Relaxed structures: YRu3B2

In YRu3B2, a fraction x of the Y atoms was replaced by La. Every composition used one cell of 12 atoms with 2 of these sites, and the atoms and the lattice relaxed.

YRu3B2 (P6/mmm), relaxed in PBEsol (VASP):
{"group": "P6/mmm", "cell": {"a": 5.452, "c": 2.996}, "sites": [["B", "2c", "1/3", "2/3", 0], ["Ru", "3g", 0, 0.5, 0.5], ["Y", "1a", 0, 0, 0]]}

YRu3B2 (P6/mmm), relaxed in LDA (GPAW):
{"group": "P6/mmm", "cell": {"a": 5.41, "c": 2.972}, "sites": [["B", "2c", "1/3", "2/3", 0], ["Ru", "3g", 0, 0.5, 0.5], ["Y", "1a", 0, 0, 0]]}

LaYRu6B4 (P6/mmm), relaxed in PBEsol (VASP):
{"group": "P6/mmm", "cell": {"a": 5.5, "c": 5.996}, "sites": [["B", "2c", "1/3", "2/3", 0], ["B", "2d", "1/3", "2/3", 0.5], ["La", "1a", 0, 0, 0], ["Ru", "6i", 0, 0.5, 0.2531], ["Y", "1b", 0, 0, 0.5]]}

LaYRu6B4 (P6/mmm), relaxed in LDA (GPAW):
{"group": "P6/mmm", "cell": {"a": 5.461, "c": 5.947}, "sites": [["B", "2c", "1/3", "2/3", 0], ["B", "2d", "1/3", "2/3", 0.5], ["La", "1a", 0, 0, 0], ["Ru", "6i", 0, 0.5, 0.2532], ["Y", "1b", 0, 0, 0.5]]}

LaRu3B2 (P6/mmm), relaxed in PBEsol (VASP):
{"group": "P6/mmm", "cell": {"a": 5.547, "c": 2.993}, "sites": [["B", "2c", "1/3", "2/3", 0], ["La", "1a", 0, 0, 0], ["Ru", "3g", 0, 0.5, 0.5]]}

LaRu3B2 (P6/mmm), relaxed in LDA (GPAW):
{"group": "P6/mmm", "cell": {"a": 5.511, "c": 2.97}, "sites": [["B", "2c", "1/3", "2/3", 0], ["La", "1a", 0, 0, 0], ["Ru", "3g", 0, 0.5, 0.5]]}
